Relaxed structures from a DFT study of SiGe (F-43m) with Sn on 0.926% of the Si sites (2.2×10²⁰ cm⁻³); ordered alloy, periodic array of neutral dopants, at the undoped r2SCAN lattice

They can include metastable forms, forms that only their symmetry keeps from distorting, and reference structures, such as a clean host or a free molecule. Many lattices were held, and may come from another functional.

A doped cell (108 Ge, 107 Si and 1 Sn atoms), relaxed in r2SCAN on the undoped crystal's lattice:
216
Lattice="16.6404 0 0 0 16.6404 0 0 0 16.6404" pbc="T T T"
Ge 0 0 0
Ge 2.775 2.772 -0.001
Ge 13.865 2.775 -0.001
Ge 5.545 5.548 -0.001
Ge 11.096 5.545 -0.001
Ge 8.321 8.32 0
Ge 11.092 11.095 -0.001
Ge 13.868 13.866 -0.001
Si 1.386 1.387 1.387
Si 6.929 1.385 1.385
Si 12.477 1.355 1.355
Si 4.16 4.16 1.385
Si 9.675 4.157 1.355
Si 15.285 4.164 1.355
Si 1.391 6.936 1.385
Si 6.934 6.933 1.387
Si 12.484 6.965 1.355
Si 4.16 9.708 1.384
Si 9.707 9.707 1.387
Si 15.256 9.711 1.385
Si 1.388 12.481 1.384
Si 6.933 12.48 1.384
Si 12.48 12.48 1.385
Si 9.705 15.249 1.385
Si 4.16 15.253 1.384
Si 15.253 15.254 1.387
Ge 10.995 2.674 2.674
Ge 13.966 5.646 2.674
Ge 2.775 -0.001 2.772
Ge 13.865 -0.001 2.775
Ge 0.001 2.775 2.775
Ge 5.545 2.773 2.773
Ge 2.775 5.547 2.773
Ge 8.319 5.545 2.775
Ge 0.024 8.344 2.772
Ge 5.545 8.322 2.772
Ge 11.096 8.322 2.775
Ge 2.781 11.101 2.771
Ge 8.319 11.095 2.772
Ge 13.867 11.096 2.773
Ge 0.001 13.866 2.772
Ge 5.54 13.86 2.771
Ge 11.093 13.865 2.773
Ge 8.297 16.617 2.772
Si 4.16 1.385 4.16
Si 9.675 1.355 4.157
Si 15.285 1.355 4.164
Si 1.39 4.16 4.16
Si 6.93 4.16 4.16
Sn 12.48 4.16 4.16
Si 4.16 6.935 4.16
Si 9.675 6.965 4.164
Si 15.285 6.965 4.157
Si 1.401 9.721 4.161
Si 6.919 9.721 4.159
Si 12.48 9.711 4.16
Si 4.16 12.48 4.16
Si 9.705 12.48 4.16
Si 15.255 12.48 4.16
Si 1.401 15.239 4.159
Si 6.919 15.239 4.161
Si 12.48 15.25 4.16
Ge 5.545 -0.001 5.548
Ge 11.096 -0.001 5.545
Ge 2.775 2.773 5.547
Ge 8.319 2.775 5.545
Ge 0.001 5.545 5.545
Ge 5.545 5.547 5.547
Ge 2.775 8.322 5.548
Ge 8.297 8.344 5.549
Ge 13.865 8.322 5.545
Ge 0.001 11.095 5.548
Ge 5.54 11.101 5.549
Ge 11.093 11.096 5.547
Ge 2.781 13.86 5.549
Ge 8.319 13.866 5.548
Ge 13.867 13.865 5.547
Ge 0.024 16.617 5.549
Ge 13.966 2.674 5.646
Ge 10.995 5.646 5.646
Si 1.391 1.385 6.936
Si 6.934 1.387 6.933
Si 4.16 4.16 6.935
Si 1.386 6.933 6.933
Si 6.929 6.936 6.936
Si 4.16 9.708 6.936
Si 9.705 9.711 6.936
Si 15.253 9.707 6.933
Si 1.388 12.48 6.936
Si 6.933 12.481 6.936
Si 12.48 12.48 6.935
Si 15.256 15.249 6.936
Si 4.16 15.253 6.936
Si 9.707 15.254 6.933
Si 12.484 1.355 6.965
Si 9.675 4.164 6.965
Si 15.285 4.157 6.965
Si 12.477 6.965 6.965
Ge 8.321 0 8.32
Ge 0.024 2.772 8.344
Ge 5.545 2.772 8.322
Ge 11.096 2.775 8.322
Ge 2.775 5.548 8.322
Ge 8.297 5.549 8.344
Ge 13.865 5.545 8.322
Ge 0 8.32 8.32
Ge 5.547 8.322 8.322
Ge 11.092 8.344 8.344
Ge 2.773 11.093 8.322
Ge 8.318 11.094 8.322
Ge 13.868 11.095 8.322
Ge 0.002 13.867 8.322
Ge 5.548 13.868 8.322
Ge 11.092 13.866 8.322
Ge 2.774 16.638 8.322
Ge 13.869 16.617 8.344
Si 4.16 1.384 9.708
Si 9.707 1.387 9.707
Si 15.256 1.385 9.711
Si 1.401 4.161 9.721
Si 6.919 4.159 9.721
Si 12.48 4.16 9.711
Si 4.16 6.936 9.708
Si 9.705 6.936 9.711
Si 15.253 6.933 9.707
Si 1.386 9.707 9.707
Si 6.932 9.708 9.708
Si 12.481 9.721 9.721
Si 4.16 12.48 9.707
Si 9.705 12.481 9.708
Si 15.256 12.48 9.708
Si 12.48 15.239 9.721
Si 1.388 15.252 9.708
Si 6.934 15.254 9.707
Ge 11.092 -0.001 11.095
Ge 2.781 2.771 11.101
Ge 8.319 2.772 11.095
Ge 13.867 2.773 11.096
Ge 0.001 5.548 11.095
Ge 5.54 5.549 11.101
Ge 11.093 5.547 11.096
Ge 2.773 8.322 11.093
Ge 8.318 8.322 11.094
Ge 13.868 8.322 11.095
Ge 0.002 11.093 11.093
Ge 5.545 11.095 11.095
Ge 11.092 11.101 11.101
Ge 2.775 13.866 11.095
Ge 8.318 13.868 11.093
Ge 13.869 13.86 11.101
Ge 0.002 16.638 11.094
Ge 5.548 16.639 11.093
Si 1.388 1.384 12.481
Si 6.933 1.384 12.48
Si 12.48 1.385 12.48
Si 4.16 4.16 12.48
Si 9.705 4.16 12.48
Si 15.255 4.16 12.48
Si 1.388 6.936 12.48
Si 6.933 6.936 12.481
Si 12.48 6.935 12.48
Si 4.16 9.707 12.48
Si 9.705 9.708 12.481
Si 15.256 9.708 12.48
Si 1.387 12.48 12.48
Si 6.933 12.48 12.48
Si 12.48 12.48 12.48
Si 4.16 15.253 12.48
Si 9.705 15.253 12.48
Si 15.256 15.253 12.481
Ge 13.868 -0.001 13.866
Ge 0.001 2.772 13.866
Ge 5.54 2.771 13.86
Ge 11.093 2.773 13.865
Ge 2.781 5.549 13.86
Ge 8.319 5.548 13.866
Ge 13.867 5.547 13.865
Ge 0.002 8.322 13.867
Ge 5.548 8.322 13.868
Ge 11.092 8.322 13.866
Ge 2.775 11.095 13.866
Ge 8.318 11.093 13.868
Ge 13.869 11.101 13.86
Ge 0.002 13.868 13.868
Ge 5.545 13.866 13.866
Ge 11.092 13.86 13.86
Ge 2.773 16.639 13.868
Ge 8.318 16.638 13.867
Si 9.705 1.385 15.249
Si 1.401 4.159 15.239
Si 6.919 4.161 15.239
Si 15.256 6.936 15.249
Si 12.48 9.721 15.239
Si 12.481 15.239 15.239
Si 4.16 1.384 15.253
Si 15.253 1.387 15.254
Si 12.48 4.16 15.25
Si 4.16 6.936 15.253
Si 9.707 6.933 15.254
Si 1.388 9.708 15.252
Si 6.934 9.707 15.254
Si 4.16 12.48 15.253
Si 9.705 12.48 15.253
Si 15.256 12.481 15.253
Si 1.386 15.254 15.254
Si 6.932 15.252 15.252
Ge 8.297 2.772 16.617
Ge 0.024 5.549 16.617
Ge 2.774 8.322 16.638
Ge 13.869 8.344 16.617
Ge 0.002 11.094 16.638
Ge 5.548 11.093 16.639
Ge 2.773 13.868 16.639
Ge 8.318 13.867 16.638
Ge 5.547 16.638 16.638
Ge 11.092 16.617 16.617
